HfCu4Cd (F-43m)

This crystal was built from ZrCu4Zn (F-43m) by replacing Zn by Cd, then replacing Zr by Hf.

How was it computed?
We optimised the atoms and lattice with plane-wave r2SCAN in our DFT code, keeping the symmetry. For comparison we relaxed it with the hybrid HSE06 (our DFT code), PBEsol (our DFT code) and the machine-learned potential MACE-MPA-0.

Computing times, on virtual CPUs of a shared AMD EPYC server
Method | k-points | One run
r2SCAN (our DFT code) | 9×9×9 | 38 s on 1 CPU
r2SCAN (VASP) | 9×9×9 | not given
PBEsol (our DFT code) | 9×9×9 | 28 s on 1 CPU
r2SCAN (our DFT code, second run) | 9×9×9 | 24 s on 1 CPU
r2SCAN-L (VASP) | 9×9×9 | not given
HSE06 (our DFT code) | 7×7×7 | 49 s on 4 CPUs
MACE-MPA-0 | n/a | under 1 s on 1 CPU
One run is the wall time to compute the 6-atom cell from scratch, at fixed geometry with those k-points, plus any analysis of its bands, orbitals and charges, which differs between methods.

HSE06 tends to make a metal's bands too wide and its moments too large, so a GGA is often nearer to measurement. The density of states is a broadened average over interpolated bands, and can be 20% or more from the value at the Fermi level itself.

Where are the atoms?
data_HfCu4Cd
_symmetry_space_group_name_H-M 'F-43m'
_symmetry_Int_Tables_number 216
_cell_length_a 6.968
_cell_length_b 6.968
_cell_length_c 6.968
_cell_angle_alpha 90
_cell_angle_beta 90
_cell_angle_gamma 90
loop_
_atom_site_label
_atom_site_fract_x
_atom_site_fract_y
_atom_site_fract_z
Cu1 0.125 0.125 0.625
Cd1 0.25 0.25 0.25
Hf1 0 0 0

What does the calculation predict?
Property | r2SCAN | HSE06 | PBEsol | MACE-MPA-0
Formation energy (eV/atom) | −0.153 | −0.128 | −0.166 | −0.122
Volume per atom (Å³) | 14.10 | 14.49 | 13.87 | 14.49
Bulk modulus (GPa) | 148 | 128 | 152 | 125
Density of states at E_F (states/eV per atom) | 0.14 | 0.10 | 0.16 | n/a
Shear modulus (GPa) | 74 | 70 | 75 | 53
Debye temperature from elasticity (K) | 361 | 352 | 363 | 308
Highest phonon at Γ (cm⁻¹) | n/a | 306 | 328 | 279

It has no band gap in r2SCAN. It has none in HSE06 either.

What is known of its stability?
At 0 K, PBEsol finds no imaginary vibration at the zone centre.